Relaxed structures: PtPdSi2

Biaxial strain was applied to PtPdSi2 in the (001) plane. Positive strain is tensile. Indices refer to the conventional cell of the ordered crystal (Pmc21). The atoms and the rest of the lattice relaxed, so that the only stress is the imposed one.

PtPdSi2 (Pmc21), +1% biaxial strain in the (001) plane, relaxed in PBEsol (GPAW):
{"group": "Pmc2_1", "cell": {"a": 3.576, "b": 6.07, "c": 5.507}, "sites": [["Pd", "2b", 0.5, 0.4437, 0.4984], ["Pt", "2a", 0, 0.0619, 0.5015], ["Si", "2a", 0, 0.3304, 0.1779], ["Si", "2b", 0.5, 0.1693, 0.8222]]}

PtPdSi2 (Pmc21), +2% biaxial strain in the (001) plane, relaxed in PBEsol (GPAW):
{"group": "Pmc2_1", "cell": {"a": 3.612, "b": 6.13, "c": 5.463}, "sites": [["Pd", "2b", 0.5, 0.444, 0.4989], ["Pt", "2a", 0, 0.0613, 0.5009], ["Si", "2a", 0, 0.3311, 0.1787], ["Si", "2b", 0.5, 0.1686, 0.8215]]}

PtPdSi2 (Pmc21), +3% biaxial strain in the (001) plane, relaxed in PBEsol (GPAW):
{"group": "Pmc2_1", "cell": {"a": 3.647, "b": 6.19, "c": 5.421}, "sites": [["Pd", "2b", 0.5, 0.4445, 0.4994], ["Pt", "2a", 0, 0.0605, 0.5004], ["Si", "2a", 0, 0.3319, 0.1797], ["Si", "2b", 0.5, 0.1678, 0.8205]]}

PtPdSi2 (Pmc21), +3% biaxial strain in the (001) plane, other dimensions held, relaxed in PBEsol (GPAW):
{"group": "Pmc2_1", "cell": {"a": 3.647, "b": 6.19, "c": 5.555}, "sites": [["Pd", "2b", 0.5, 0.4463, 0.5023], ["Pt", "2a", 0, 0.0594, 0.4976], ["Si", "2a", 0, 0.3306, 0.1818], ["Si", "2b", 0.5, 0.1677, 0.8183]]}
